Relaxed structures: Co5NiAl2

In Co5NiAl2, a fraction x of the Ni atoms was replaced by Pt. Every composition used one cell of 16 atoms with 2 of these sites, and the atoms and the lattice relaxed.

Co5NiAl2 (Amm2), spin-polarized, relaxed in PBEsol (VASP):
{"group": "Amm2", "cell": {"a": 4.038, "b": 4.946, "c": 8.76}, "sites": [["Al", "2a", 0, 0, 0.3249], ["Al", "2b", 0.5, 0, 0.6739], ["Co", "2a", 0, 0, 0.8339], ["Co", "4d", 0, 0.2468, 0.5764], ["Co", "4e", 0.5, 0.2481, 0.424], ["Ni", "2b", 0.5, 0, 0.1664]]}

Co5PtAl2 (Amm2), spin-polarized, relaxed in PBEsol (VASP):
{"group": "Amm2", "cell": {"a": 4.096, "b": 5.076, "c": 8.971}, "sites": [["Al", "2a", 0, 0, 0.3294], ["Al", "2b", 0.5, 0, 0.6747], ["Co", "2a", 0, 0, 0.8372], ["Co", "4d", 0, 0.2348, 0.5728], ["Co", "4e", 0.5, 0.2496, 0.9226], ["Pt", "2b", 0.5, 0, 0.1679]]}
